Relaxed structures: W2MoAl3N6

One point defect at a time was put into W2MoAl3N6: W-on-Mo antisite; W vacancy (site 1 of 2). The perfect cell has 48 atoms. Its lattice was held, and the atoms relaxed.

W2MoAl3N6 (P3m1), spin-polarized, relaxed in r2SCAN:
{"group": "P3m1", "cell": {"a": 3.013, "c": 16.995}, "sites": [["Al", "1a", 0, 0, 0.295], ["Al", "1a", 0, 0, 0.6329], ["Al", "1c", "2/3", "1/3", 0.782], ["Mo", "1a", 0, 0, 0.9414], ["N", "1a", 0, 0, 0.1842], ["N", "1a", 0, 0, 0.5222], ["N", "1a", 0, 0, 0.8188], ["N", "1c", "2/3", "1/3", 0.0036], ["N", "1c", "2/3", "1/3", 0.3312], ["N", "1c", "2/3", "1/3", 0.6709], ["W", "1c", "2/3", "1/3", 0.1159], ["W", "1c", "2/3", "1/3", 0.4519]]}

W2MoAl3N6 (P3m1), spin-polarized, relaxed in r2SCAN+rVV10:
{"group": "P3m1", "cell": {"a": 3.006, "c": 16.982}, "sites": [["Al", "1a", 0, 0, 0.3672], ["Al", "1a", 0, 0, 0.705], ["Al", "1b", "1/3", "2/3", 0.2181], ["Mo", "1a", 0, 0, 0.0588], ["N", "1a", 0, 0, 0.1812], ["N", "1a", 0, 0, 0.4778], ["N", "1a", 0, 0, 0.8157], ["N", "1b", "1/3", "2/3", 0.3291], ["N", "1b", "1/3", "2/3", 0.6687], ["N", "1b", "1/3", "2/3", 0.9964], ["W", "1b", "1/3", "2/3", 0.5481], ["W", "1b", "1/3", "2/3", 0.8841]]}

A neutral W-on-Mo antisite in W2MoAl3N6 (P3m1), 48-atom cell, spin-polarized, relaxed in r2SCAN (doubtful: the cells may differ in a second way, such as a distortion that only some of them made, so their differences needn't come from the stated change):
{"group": "P3m1", "cell": {"a": 6.025, "c": 16.995}, "sites": [["Al", "1a", 0, 0, 0.2921], ["Al", "1a", 0, 0, 0.6265], ["Al", "1b", "1/3", "2/3", 0.7831], ["Al", "3d", 0.0005, 0.5002, 0.2983], ["Al", "3d", 0.001, 0.5005, 0.6342], ["Al", "3d", 0.3328, 0.1664, 0.781], ["Mo", "3d", 0.003, 0.5015, 0.9411], ["N", "1a", 0, 0, 0.1821], ["N", "1a", 0, 0, 0.5099], ["N", "1a", 0, 0, 0.8196], ["N", "1b", "1/3", "2/3", 0.0057], ["N", "1b", "1/3", "2/3", 0.3303], ["N", "1b", "1/3", "2/3", 0.6724], ["N", "3d", 0.0037, 0.5019, 0.5249], ["N", "3d", 0.3269, 0.1634, 0.0044], ["N", "3d", 0.3273, 0.1636, 0.331], ["N", "3d", 0.329, 0.1645, 0.6698], ["N", "3d", 0.5001, 0.0003, 0.1852], ["N", "3d", 0.5008, 0.0016, 0.8179], ["W", "1a", 0, 0, 0.9395], ["W", "1b", "1/3", "2/3", 0.1179], ["W", "1b", "1/3", "2/3", 0.4516], ["W", "3d", 0.3374, 0.1687, 0.1167], ["W", "3d", 0.359, 0.1795, 0.4519]]}

A neutral W-on-Mo antisite in W2MoAl3N6 (P3m1), 48-atom cell, spin-polarized, relaxed in PBEsol (doubtful: the cells may differ in a second way, such as a distortion that only some of them made, so their differences needn't come from the stated change):
{"group": "P3m1", "cell": {"a": 6.008, "c": 16.98}, "sites": [["Al", "1b", "1/3", "2/3", 0.2922], ["Al", "1b", "1/3", "2/3", 0.6261], ["Al", "1c", "2/3", "1/3", 0.7836], ["Al", "3d", 0.1671, 0.3342, 0.7814], ["Al", "3d", 0.3338, 0.1669, 0.2974], ["Al", "3d", 0.3345, 0.1672, 0.6338], ["Mo", "3d", 0.335, 0.1675, 0.9414], ["N", "1b", "1/3", "2/3", 0.1822], ["N", "1b", "1/3", "2/3", 0.5102], ["N", "1b", "1/3", "2/3", 0.821], ["N", "1c", "2/3", "1/3", 0.0042], ["N", "1c", "2/3", "1/3", 0.3313], ["N", "1c", "2/3", "1/3", 0.6728], ["N", "3d", 0.1686, 0.3373, 0.0034], ["N", "3d", 0.1689, 0.3377, 0.6701], ["N", "3d", 0.1695, 0.3389, 0.332], ["N", "3d", 0.3318, 0.1659, 0.8194], ["N", "3d", 0.3331, 0.1666, 0.1845], ["N", "3d", 0.339, 0.1695, 0.5242], ["W", "1b", "1/3", "2/3", 0.9407], ["W", "1c", "2/3", "1/3", 0.1168], ["W", "1c", "2/3", "1/3", 0.4516], ["W", "3d", 0.1543, 0.3087, 0.452], ["W", "3d", 0.1653, 0.3306, 0.1161]]}

A neutral W-on-Mo antisite in W2MoAl3N6 (P3m1), 48-atom cell, spin-polarized, relaxed in r2SCAN+rVV10 (doubtful: the cells may differ in a second way, such as a distortion that only some of them made, so their differences needn't come from the stated change):
{"group": "P3m1", "cell": {"a": 6.012, "c": 16.982}, "sites": [["Al", "1a", 0, 0, 0.2921], ["Al", "1a", 0, 0, 0.6264], ["Al", "1b", "1/3", "2/3", 0.783], ["Al", "3d", 0.0005, 0.5003, 0.2982], ["Al", "3d", 0.001, 0.5005, 0.6341], ["Al", "3d", 0.3327, 0.1664, 0.7809], ["Mo", "3d", 0.0026, 0.5013, 0.9409], ["N", "1a", 0, 0, 0.1823], ["N", "1a", 0, 0, 0.5101], ["N", "1a", 0, 0, 0.8196], ["N", "1b", "1/3", "2/3", 0.0056], ["N", "1b", "1/3", "2/3", 0.3305], ["N", "1b", "1/3", "2/3", 0.6724], ["N", "3d", 0.0039, 0.5019, 0.5249], ["N", "3d", 0.3271, 0.1635, 0.0044], ["N", "3d", 0.3273, 0.1636, 0.3312], ["N", "3d", 0.329, 0.1645, 0.6698], ["N", "3d", 0.5001, 0.0003, 0.1854], ["N", "3d", 0.5008, 0.0016, 0.818], ["W", "1a", 0, 0, 0.9393], ["W", "1b", "1/3", "2/3", 0.1178], ["W", "1b", "1/3", "2/3", 0.4516], ["W", "3d", 0.3372, 0.1686, 0.1167], ["W", "3d", 0.3586, 0.1793, 0.4519]]}

A neutral W vacancy (site 1 of 2) in W2MoAl3N6 (P3m1), 48-atom cell, spin-polarized, relaxed in r2SCAN (doubtful: the cells may differ in a second way, such as a distortion that only some of them made, so their differences needn't come from the stated change):
{"group": "P3m1", "cell": {"a": 6.025, "c": 16.995}, "sites": [["Al", "1a", 0, 0, 0.7798], ["Al", "1c", "2/3", "1/3", 0.2982], ["Al", "1c", "2/3", "1/3", 0.6346], ["Al", "3d", 0.1657, 0.3314, 0.2941], ["Al", "3d", 0.1673, 0.3346, 0.6314], ["Al", "3d", 0.5003, 0.0007, 0.7827], ["Mo", "1c", "2/3", "1/3", 0.9423], ["Mo", "3d", 0.1752, 0.3503, 0.94], ["N", "1a", 0, 0, 0.3301], ["N", "1a", 0, 0, 0.6694], ["N", "1a", 0, 0, 0.9822], ["N", "1c", "2/3", "1/3", 0.1818], ["N", "1c", "2/3", "1/3", 0.525], ["N", "1c", "2/3", "1/3", 0.8195], ["N", "3d", 0.0013, 0.5007, 0.6712], ["N", "3d", 0.003, 0.5015, 0.3284], ["N", "3d", 0.0037, 0.5018, 0.0125], ["N", "3d", 0.1656, 0.3312, 0.8189], ["N", "3d", 0.1671, 0.3342, 0.52], ["N", "3d", 0.1686, 0.3373, 0.182], ["W", "1a", 0, 0, 0.4516], ["W", "3d", 0.0217, 0.5109, 0.1247], ["W", "3d", 0.5065, 0.013, 0.4508]]}

A neutral W vacancy (site 1 of 2) in W2MoAl3N6 (P3m1), 48-atom cell, spin-polarized, relaxed in PBEsol (doubtful: the cells may differ in a second way, such as a distortion that only some of them made, so their differences needn't come from the stated change):
{"group": "P3m1", "cell": {"a": 6.008, "c": 16.98}, "sites": [["Al", "1a", 0, 0, 0.7802], ["Al", "1c", "2/3", "1/3", 0.2991], ["Al", "1c", "2/3", "1/3", 0.6337], ["Al", "3d", 0.1655, 0.3311, 0.2943], ["Al", "3d", 0.1672, 0.3344, 0.6308], ["Al", "3d", 0.5007, 0.0015, 0.7831], ["Mo", "1c", "2/3", "1/3", 0.9452], ["Mo", "3d", 0.1736, 0.3472, 0.9406], ["N", "1a", 0, 0, 0.3297], ["N", "1a", 0, 0, 0.6696], ["N", "1a", 0, 0, 0.9842], ["N", "1c", "2/3", "1/3", 0.1827], ["N", "1c", "2/3", "1/3", 0.524], ["N", "1c", "2/3", "1/3", 0.8222], ["N", "3d", 0.0011, 0.5006, 0.6714], ["N", "3d", 0.004, 0.502, 0.3291], ["N", "3d", 0.0091, 0.5045, 0.0103], ["N", "3d", 0.1657, 0.3315, 0.8203], ["N", "3d", 0.1677, 0.3354, 0.5191], ["N", "3d", 0.1715, 0.3429, 0.1806], ["W", "1a", 0, 0, 0.452], ["W", "3d", 0.0151, 0.5075, 0.1232], ["W", "3d", 0.5053, 0.0106, 0.4509]]}

A neutral W vacancy (site 1 of 2) in W2MoAl3N6 (P3m1), 48-atom cell, spin-polarized, relaxed in r2SCAN+rVV10 (doubtful: the cells may differ in a second way, such as a distortion that only some of them made, so their differences needn't come from the stated change):
{"group": "P3m1", "cell": {"a": 6.012, "c": 16.982}, "sites": [["Al", "1a", 0, 0, 0.2983], ["Al", "1a", 0, 0, 0.6344], ["Al", "1b", "1/3", "2/3", 0.7798], ["Al", "3d", 0.0021, 0.501, 0.2938], ["Al", "3d", 0.3326, 0.1663, 0.7827], ["Al", "3d", 0.5006, 0.0012, 0.6313], ["Mo", "1a", 0, 0, 0.9424], ["Mo", "3d", 0.5084, 0.0168, 0.9401], ["N", "1a", 0, 0, 0.1821], ["N", "1a", 0, 0, 0.525], ["N", "1a", 0, 0, 0.8197], ["N", "1b", "1/3", "2/3", 0.3301], ["N", "1b", "1/3", "2/3", 0.6695], ["N", "1b", "1/3", "2/3", 0.9831], ["N", "3d", 0.0022, 0.5011, 0.8191], ["N", "3d", 0.3346, 0.1673, 0.6713], ["N", "3d", 0.3366, 0.1683, 0.3283], ["N", "3d", 0.3368, 0.1684, 0.0125], ["N", "3d", 0.5005, 0.001, 0.5201], ["N", "3d", 0.5013, 0.0026, 0.1817], ["W", "1b", "1/3", "2/3", 0.4514], ["W", "3d", 0.3208, 0.1604, 0.4506], ["W", "3d", 0.3542, 0.1771, 0.1246]]}
